Computed properties of BeCd6S7 (R3)

This crystal was derived from BeHg6Te7 (R3; itself made from HgTe by substitution) by replacing Hg by Cd, then replacing Te by S.

r2SCAN: meta-GGA DFT (VASP), gave the structure
G0W0@r2SCAN: many-body GW (VASP), at the r2SCAN geometry
PBEsol: plane-wave DFT (GPAW), relaxed for itself

Computing times, on virtual CPUs of a shared Intel Xeon server
Method | k-points | One run
r2SCAN (VASP) | 3×3×3 | not given
PBEsol (GPAW) | 3×3×3 | 2.2 min on 2 CPUs
GLLB-SC (GPAW) | 3×3×3 | 46 s on 2 CPUs
DD-r2SCANH (VASP) | 2×2×2 | not given
HSE06 (VASP) | 2×2×2 | not given
G0W0@r2SCAN (VASP) | 2×2×2 | not given
One run is the wall time to compute the 14-atom cell from scratch, at fixed geometry with those k-points, plus any analysis of its bands, orbitals and charges, which differs between methods. One run of DD-r2SCANH (VASP) leaves out the run for its permittivity. Semilocal runs correct the energies, forces and stresses of HSE06 (VASP) for a coarse k-mesh, and a single run's time leaves them out.

The G0W0@r2SCAN gap is rough, as its basis and k-mesh aren't fully converged. The formation energy's elemental references include the S8 molecule.

Band gap (eV): r2SCAN gives 1.87, G0W0@r2SCAN gives 2.55, PBEsol gives 1.34
Formation energy (eV/atom): r2SCAN gives −0.835, PBEsol gives −0.689
Volume per atom (Å³): r2SCAN gives 23.45, PBEsol gives 22.72
Bulk modulus (GPa): r2SCAN gives 65, PBEsol gives 66
Harmonic-mean electron mass (m_e): r2SCAN gives 0.179, PBEsol gives 0.146
Harmonic-mean hole mass (m_e): r2SCAN gives 0.41, PBEsol gives 0.34

In r2SCAN the gap is direct; the valence edge is mainly S p; the conduction edge is mainly Cd s and S s.

At 0 K, PBEsol finds no imaginary vibration at the zone centre.

The crystal is trigonal, R3 (No. 146, hexagonal axes), with a = 10.697 Å, c = 9.938 Å. Its sites are Be 3a (0, 0, 0.569); S 9b (0.4274, 0.2780, 0.327), 3a (0, 0, 0.354), 9b (0.2053, 0.0353, 0.639); Cd 9b (0.1858, 0.2405, 0.249), 9b (0.4811, 0.0919, 0.227). Be has 4 S at 2.14 to 2.15 Å; Cd has 4 S at 2.53 to 2.56 Å.